Relaxed structures: AuAgCu2

Films of AuAgCu2 with (110) faces were cut to different thicknesses. Each has the bulk's composition, and bare surfaces. Indices refer to the conventional cell of the ordered crystal (Pmmm). On the tetragonal axes of the simpler crystal in which Ag and Au aren't told apart, (110) is of the type {101}. The in-plane lattice was held at the bulk's, and all atoms relaxed.

AuAgCu2 (Pmmm), relaxed in PBEsol:
{"group": "Pmmm", "cell": {"a": 2.76, "b": 3.646, "c": 5.618}, "sites": [["Ag", "1f", 0.5, 0.5, 0], ["Au", "1h", 0.5, 0.5, 0.5], ["Cu", "2q", 0, 0, 0.2509]]}

AuAgCu2 (Pmmm), relaxed in r2SCAN+SOC:
{"group": "Pmmm", "cell": {"a": 2.775, "b": 3.669, "c": 5.664}, "sites": [["Ag", "1f", 0.5, 0.5, 0], ["Au", "1h", 0.5, 0.5, 0.5], ["Cu", "2q", 0, 0, 0.2524]]}

The (110) surface of AuAgCu2 (Pmmm), 4.4 Å film, relaxed in r2SCAN:
8
Lattice="5.6711 0 0 0 4.6041 0 0 0 15.2081" pbc="T T F"
Ag 0 0.513 6.383
Au 2.836 0.487 6.355
Cu 1.473 2.792 6.633
Cu 4.198 2.792 6.633
Cu 1.473 1.117 8.575
Cu 4.198 1.117 8.575
Ag 0 3.395 8.825
Au 2.836 3.422 8.853

The (110) surface of AuAgCu2 (Pmmm), 4.4 Å film, relaxed in PBEsol:
8
Lattice="5.6178 0 0 0 4.572 0 0 0 15.2081" pbc="T T F"
Ag 0 0.495 6.404
Au 2.809 0.482 6.391
Cu 1.444 2.764 6.624
Cu 4.174 2.764 6.624
Cu 1.444 1.118 8.584
Cu 4.174 1.118 8.584
Ag 0 3.386 8.804
Au 2.809 3.399 8.817

The (110) surface of AuAgCu2 (Pmmm), 4.4 Å film, relaxed in r2SCAN+SOC:
8
Lattice="5.6638 0 0 0 4.5996 0 0 0 15.2081" pbc="T T F"
Ag 0 0.509 6.391
Au 2.832 0.485 6.374
Cu 1.476 2.784 6.626
Cu 4.188 2.784 6.626
Cu 1.476 1.121 8.583
Cu 4.188 1.121 8.583
Ag 0 3.396 8.817
Au 2.832 3.42 8.834

The (110) surface of AuAgCu2 (Pmmm), 6.6 Å film, relaxed in r2SCAN:
12
Lattice="5.6711 0 0 0 4.6041 0 0 0 17.4161" pbc="T T F"
Ag 0 0.509 6.442
Au 2.836 0.515 6.494
Cu 1.464 2.76 6.566
Cu 4.207 2.76 6.566
Cu 1.388 1.071 8.708
Cu 4.283 1.071 8.708
Ag 0 3.373 8.708
Au 2.836 3.373 8.708
Cu 1.464 3.986 10.85
Cu 4.207 3.986 10.85
Au 2.836 1.627 10.922
Ag 0 1.633 10.974

The (110) surface of AuAgCu2 (Pmmm), 6.6 Å film, relaxed in PBEsol:
12
Lattice="5.6178 0 0 0 4.572 0 0 0 17.4161" pbc="T T F"
Ag 0 0.488 6.465
Au 2.809 0.495 6.511
Cu 1.442 2.729 6.577
Cu 4.176 2.729 6.577
Cu 1.382 1.064 8.708
Cu 4.236 1.064 8.708
Ag 0 3.35 8.708
Au 2.809 3.35 8.708
Cu 1.442 3.971 10.839
Cu 4.176 3.971 10.839
Au 2.809 1.633 10.905
Ag 0 1.639 10.952

The (110) surface of AuAgCu2 (Pmmm), 6.6 Å film, relaxed in r2SCAN+SOC:
12
Lattice="5.6638 0 0 0 4.5996 0 0 0 17.4161" pbc="T T F"
Ag 0 0.497 6.441
Au 2.832 0.496 6.503
Cu 1.471 2.743 6.569
Cu 4.193 2.743 6.569
Cu 1.394 1.07 8.708
Cu 4.27 1.07 8.708
Ag 0 3.37 8.708
Au 2.832 3.37 8.708
Cu 1.471 3.997 10.847
Cu 4.193 3.997 10.847
Au 2.832 1.645 10.913
Ag 0 1.643 10.975

The (110) surface of AuAgCu2 (Pmmm), 8.8 Å film, relaxed in r2SCAN:
16
Lattice="5.6711 0 0 0 4.6041 0 0 0 19.6242" pbc="T T F"
Ag 0 0.701 6.344
Au 2.836 0.696 6.376
Cu 1.498 2.991 6.612
Cu 4.173 2.991 6.612
Cu 1.406 1.309 8.542
Cu 4.265 1.309 8.542
Ag 0 3.609 8.786
Au 2.836 3.613 8.861
Ag 0 1.371 10.838
Au 2.836 1.366 10.763
Cu 1.406 3.671 11.083
Cu 4.265 3.671 11.083
Cu 1.498 1.988 13.012
Cu 4.173 1.988 13.012
Au 2.836 4.284 13.248
Ag 0 4.279 13.28

The (110) surface of AuAgCu2 (Pmmm), 8.8 Å film, relaxed in PBEsol:
16
Lattice="5.6178 0 0 0 4.572 0 0 0 19.6242" pbc="T T F"
Ag 0 0.567 6.404
Au 2.809 0.56 6.445
Cu 1.462 2.832 6.624
Cu 4.155 2.832 6.624
Cu 1.391 1.193 8.596
Cu 4.227 1.193 8.596
Ag 0 3.486 8.772
Au 2.809 3.497 8.832
Au 2.809 1.448 10.793
Ag 0 1.459 10.852
Cu 1.391 3.752 11.028
Cu 4.227 3.752 11.028
Cu 1.462 2.113 13
Cu 4.155 2.113 13
Ag 0 4.378 13.22
Au 2.809 4.385 13.179

The (110) surface of AuAgCu2 (Pmmm), 8.8 Å film, relaxed in r2SCAN+SOC:
16
Lattice="5.6638 0 0 0 4.5996 0 0 0 19.6242" pbc="T T F"
Au 2.832 0.643 6.409
Ag 0 0.659 6.36
Cu 1.499 2.937 6.611
Cu 4.165 2.937 6.611
Cu 1.408 1.271 8.559
Cu 4.255 1.271 8.559
Ag 0 3.571 8.778
Au 2.832 3.579 8.852
Ag 0 1.404 10.847
Au 2.832 1.395 10.773
Cu 1.408 3.704 11.065
Cu 4.255 3.704 11.065
Cu 1.499 2.038 13.013
Cu 4.165 2.038 13.013
Au 2.832 4.332 13.215
Ag 0 4.316 13.265
